Crystal record: TiAlNb2C4 (C2/m)

The starting structure is that of TiNbC2 (R-3m), with half of the Ti replaced by Al in one ordered arrangement.

We optimised the atoms and lattice with plane-wave r2SCAN in our DFT code, keeping the symmetry. For comparison we relaxed it with PBEsol (our DFT code) and the machine-learned potential PET-OMat-S.

Computing times, on virtual CPUs of a shared AMD EPYC server
Method | k-points | One run
r2SCAN (our DFT code) | 12×12×7 | 82 s on 1 CPU
r2SCAN (VASP) | 12×12×7 | not given
PBEsol (our DFT code) | 12×12×7 | 51 s on 1 CPU
OFR2 (VASP) | 12×12×7 | not given
r2SCAN+SOC (our DFT code) | 12×12×7 | 2 min on 2 CPUs
HSE06 (our DFT code) | 11×11×7 | 41 s on 8 CPUs
HSE12s (our DFT code) | 11×11×7 | 63 s on 8 CPUs
PET-OMat-S | n/a | under 1 s on 1 CPU
One run is the wall time to compute the 8-atom cell from scratch, at fixed geometry with those k-points, plus any analysis of its bands, orbitals and charges, which differs between methods.

The formation energy's elemental references include diamond-cubic C. The density of states is a broadened average over interpolated bands, and can be 20% or more from the value at the Fermi level itself.

The crystal is monoclinic (C2/m). Its primitive cell in extended XYZ format, in Å:
8
Lattice="5.1246 -1.5539 0.0087 5.1246 1.5539 0.0087 -0.9282 0 5.3163" pbc="T T T"
C 6.034 0 2.001
C 3.287 0 3.333
C 0.435 0 4.656
C 8.886 0 0.678
Al 5.125 0 0.009
Ti -0.464 0 2.658
Nb 7.004 0 4.008
Nb 2.317 0 1.326

At 0 K, PBEsol finds no imaginary vibration at the zone centre.

Property | Method and value
Formation energy (eV/atom) | r2SCAN gives −0.540, PBEsol gives −0.447, PET-OMat-S gives −0.364
Volume per atom (Å³) | r2SCAN gives 10.59, PBEsol gives 10.39, PET-OMat-S gives 10.75
Bulk modulus (GPa) | PBEsol gives 274, PET-OMat-S gives 244
Density of states at E_F (states/eV per atom) | r2SCAN gives 0.20, PBEsol gives 0.21
Shear modulus (GPa) | PBEsol gives 184, PET-OMat-S gives 165
Debye temperature from elasticity (K) | PBEsol gives 825, PET-OMat-S gives 785
Highest phonon at Γ (cm⁻¹) | PBEsol gives 722, PET-OMat-S gives 711

It has no band gap in r2SCAN, and the states at the Fermi level are mainly Nb d, C p and Ti d. It has none in HSE06 or HSE12s either.